Relaxed structures: Ga4P3Sb

A uniaxial stress strained Ga4P3Sb along [100]. Positive strain is tensile. Indices refer to the conventional cell of the ordered crystal (Amm2). On the cubic axes of the simpler crystal in which P and Sb aren't told apart, [100] is of the type <110>. The atoms and the rest of the lattice relaxed, so that the only stress is the imposed one.

Ga4P3Sb (Amm2), relaxed in PBEsol (GPAW):
{"group": "Amm2", "cell": {"a": 3.987, "b": 7.986, "c": 11.29}, "sites": [["Ga", "2a", 0, 0, 0.5143], ["Ga", "2a", 0, 0, 0.9984], ["Ga", "4e", 0.5, 0.2374, 0.744], ["P", "2b", 0.5, 0, 0.8741], ["P", "4d", 0, 0.2491, 0.1252], ["Sb", "2b", 0.5, 0, 0.3748]]}

Ga4P3Sb (Amm2), relaxed in LAK (VASP):
{"group": "Amm2", "cell": {"a": 4.021, "b": 8.082, "c": 11.453}, "sites": [["Ga", "2a", 0, 0, 0.5141], ["Ga", "2a", 0, 0, 0.9994], ["Ga", "4e", 0.5, 0.2354, 0.744], ["P", "2b", 0.5, 0, 0.8744], ["P", "4d", 0, 0.2485, 0.6252], ["Sb", "2b", 0.5, 0, 0.3738]]}

Ga4P3Sb (Amm2), relaxed in RPBE (SIESTA):
{"group": "Amm2", "cell": {"a": 4.08, "b": 8.181, "c": 11.58}, "sites": [["Ga", "2a", 0, 0, 0.5151], ["Ga", "2a", 0, 0, 0.9983], ["Ga", "4e", 0.5, 0.2363, 0.7438], ["P", "2b", 0.5, 0, 0.8738], ["P", "4d", 0, 0.2496, 0.6253], ["Sb", "2b", 0.5, 0, 0.3746]]}

Ga4P3Sb (Amm2), +0.5% uniaxial strain along [100], relaxed in PBE (VASP):
{"group": "Amm2", "cell": {"a": 4.034, "b": 8.05, "c": 11.37}, "sites": [["Ga", "2a", 0, 0, 0.5152], ["Ga", "2a", 0, 0, 0.9982], ["Ga", "4e", 0.5, 0.236, 0.7435], ["P", "2b", 0.5, 0, 0.874], ["P", "4d", 0, 0.2498, 0.6254], ["Sb", "2b", 0.5, 0, 0.3748]]}

Ga4P3Sb (Amm2), +0.5% uniaxial strain along [100], relaxed in PBEsol (GPAW):
{"group": "Amm2", "cell": {"a": 4.006, "b": 7.985, "c": 11.265}, "sites": [["Ga", "2a", 0, 0, 0.514], ["Ga", "2a", 0, 0, 0.9983], ["Ga", "4e", 0.5, 0.2373, 0.7438], ["P", "2b", 0.5, 0, 0.8743], ["P", "4d", 0, 0.2491, 0.1254], ["Sb", "2b", 0.5, 0, 0.375]]}

Ga4P3Sb (Amm2), +0.5% uniaxial strain along [100], relaxed in LAK (VASP):
{"group": "Amm2", "cell": {"a": 4.04, "b": 8.083, "c": 11.416}, "sites": [["Ga", "2a", 0, 0, 0.5147], ["Ga", "2a", 0, 0, 0.9987], ["Ga", "4e", 0.5, 0.2359, 0.7437], ["P", "2b", 0.5, 0, 0.874], ["P", "4d", 0, 0.2491, 0.6253], ["Sb", "2b", 0.5, 0, 0.3746]]}

Ga4P3Sb (Amm2), +0.5% uniaxial strain along [100], relaxed in RPBE (SIESTA):
{"group": "Amm2", "cell": {"a": 4.101, "b": 8.18, "c": 11.558}, "sites": [["Ga", "2a", 0, 0, 0.5148], ["Ga", "2a", 0, 0, 0.9983], ["Ga", "4e", 0.5, 0.2362, 0.7437], ["P", "2b", 0.5, 0, 0.874], ["P", "4d", 0, 0.2496, 0.6254], ["Sb", "2b", 0.5, 0, 0.3748]]}

Ga4P3Sb (Amm2), +1% uniaxial strain along [100], relaxed in PBE (VASP):
{"group": "Amm2", "cell": {"a": 4.054, "b": 8.049, "c": 11.347}, "sites": [["Ga", "2a", 0, 0, 0.5149], ["Ga", "2a", 0, 0, 0.9982], ["Ga", "4e", 0.5, 0.236, 0.7434], ["P", "2b", 0.5, 0, 0.8741], ["P", "4d", 0, 0.2498, 0.6255], ["Sb", "2b", 0.5, 0, 0.375]]}

Ga4P3Sb (Amm2), +1% uniaxial strain along [100], relaxed in PBEsol (GPAW):
{"group": "Amm2", "cell": {"a": 4.026, "b": 7.983, "c": 11.239}, "sites": [["Ga", "2a", 0, 0, 0.5137], ["Ga", "2a", 0, 0, 0.9982], ["Ga", "4e", 0.5, 0.2373, 0.7437], ["P", "2b", 0.5, 0, 0.8745], ["P", "4d", 0, 0.2491, 0.1255], ["Sb", "2b", 0.5, 0, 0.3752]]}

Ga4P3Sb (Amm2), +1% uniaxial strain along [100], relaxed in LAK (VASP):
{"group": "Amm2", "cell": {"a": 4.06, "b": 8.081, "c": 11.39}, "sites": [["Ga", "2a", 0, 0, 0.5152], ["Ga", "2a", 0, 0, 0.9979], ["Ga", "4e", 0.5, 0.2368, 0.7435], ["P", "2b", 0.5, 0, 0.8734], ["P", "4d", 0, 0.2498, 0.6255], ["Sb", "2b", 0.5, 0, 0.3755]]}

Ga4P3Sb (Amm2), +1% uniaxial strain along [100], relaxed in RPBE (SIESTA):
{"group": "Amm2", "cell": {"a": 4.121, "b": 8.178, "c": 11.536}, "sites": [["Ga", "2a", 0, 0, 0.5146], ["Ga", "2a", 0, 0, 0.9982], ["Ga", "4e", 0.5, 0.2362, 0.7435], ["P", "2b", 0.5, 0, 0.8741], ["P", "4d", 0, 0.2495, 0.6255], ["Sb", "2b", 0.5, 0, 0.375]]}

Ga4P3Sb (Amm2), +1.5% uniaxial strain along [100], relaxed in PBE (VASP):
{"group": "Amm2", "cell": {"a": 4.074, "b": 8.048, "c": 11.323}, "sites": [["Ga", "2a", 0, 0, 0.5146], ["Ga", "2a", 0, 0, 0.9982], ["Ga", "4e", 0.5, 0.236, 0.7432], ["P", "2b", 0.5, 0, 0.8742], ["P", "4d", 0, 0.2498, 0.6257], ["Sb", "2b", 0.5, 0, 0.3752]]}

Ga4P3Sb (Amm2), +1.5% uniaxial strain along [100], relaxed in PBEsol (GPAW):
{"group": "Amm2", "cell": {"a": 4.046, "b": 7.982, "c": 11.214}, "sites": [["Ga", "2a", 0, 0, 0.5134], ["Ga", "2a", 0, 0, 0.9981], ["Ga", "4e", 0.5, 0.2373, 0.7435], ["P", "2b", 0.5, 0, 0.8746], ["P", "4d", 0, 0.2492, 0.1257], ["Sb", "2b", 0.5, 0, 0.3754]]}

Ga4P3Sb (Amm2), +1.5% uniaxial strain along [100], relaxed in LAK (VASP):
{"group": "Amm2", "cell": {"a": 4.08, "b": 8.078, "c": 11.368}, "sites": [["Ga", "2a", 0, 0, 0.5157], ["Ga", "2a", 0, 0, 0.9971], ["Ga", "4e", 0.5, 0.2373, 0.7433], ["P", "2b", 0.5, 0, 0.873], ["P", "4d", 0, 0.2497, 0.1256], ["Sb", "2b", 0.5, 0, 0.3763]]}

Ga4P3Sb (Amm2), +1.5% uniaxial strain along [100], relaxed in RPBE (SIESTA):
{"group": "Amm2", "cell": {"a": 4.141, "b": 8.177, "c": 11.513}, "sites": [["Ga", "2a", 0, 0, 0.5143], ["Ga", "2a", 0, 0, 0.9982], ["Ga", "4e", 0.5, 0.2362, 0.7434], ["P", "2b", 0.5, 0, 0.8742], ["P", "4d", 0, 0.2495, 0.6257], ["Sb", "2b", 0.5, 0, 0.3752]]}

Ga4P3Sb (Amm2), +1.5% uniaxial strain along [100], other dimensions held, relaxed in PBE (VASP):
{"group": "Amm2", "cell": {"a": 4.074, "b": 8.052, "c": 11.393}, "sites": [["Ga", "2a", 0, 0, 0.5147], ["Ga", "2a", 0, 0, 0.9981], ["Ga", "4e", 0.5, 0.2361, 0.7433], ["P", "2b", 0.5, 0, 0.8741], ["P", "4d", 0, 0.2497, 0.6256], ["Sb", "2b", 0.5, 0, 0.3753]]}

Ga4P3Sb (Amm2), +1.5% uniaxial strain along [100], other dimensions held, relaxed in PBEsol (GPAW):
{"group": "Amm2", "cell": {"a": 4.046, "b": 7.986, "c": 11.29}, "sites": [["Ga", "2a", 0, 0, 0.5135], ["Ga", "2a", 0, 0, 0.998], ["Ga", "4e", 0.5, 0.2374, 0.7435], ["P", "2b", 0.5, 0, 0.8745], ["P", "4d", 0, 0.2492, 0.1257], ["Sb", "2b", 0.5, 0, 0.3755]]}

Ga4P3Sb (Amm2), +1.5% uniaxial strain along [100], other dimensions held, relaxed in LAK (VASP):
{"group": "Amm2", "cell": {"a": 4.08, "b": 8.086, "c": 11.44}, "sites": [["Ga", "2a", 0, 0, 0.5129], ["Ga", "2a", 0, 0, 0.9996], ["Ga", "4e", 0.5, 0.2351, 0.7435], ["P", "2b", 0.5, 0, 0.875], ["P", "4d", 0, 0.248, 0.6256], ["Sb", "2b", 0.5, 0, 0.3741]]}

Ga4P3Sb (Amm2), +1.5% uniaxial strain along [100], other dimensions held, relaxed in RPBE (SIESTA):
{"group": "Amm2", "cell": {"a": 4.141, "b": 8.181, "c": 11.58}, "sites": [["Ga", "2a", 0, 0, 0.5145], ["Ga", "2a", 0, 0, 0.998], ["Ga", "4e", 0.5, 0.2363, 0.7435], ["P", "2b", 0.5, 0, 0.874], ["P", "4d", 0, 0.2495, 0.6257], ["Sb", "2b", 0.5, 0, 0.3754]]}
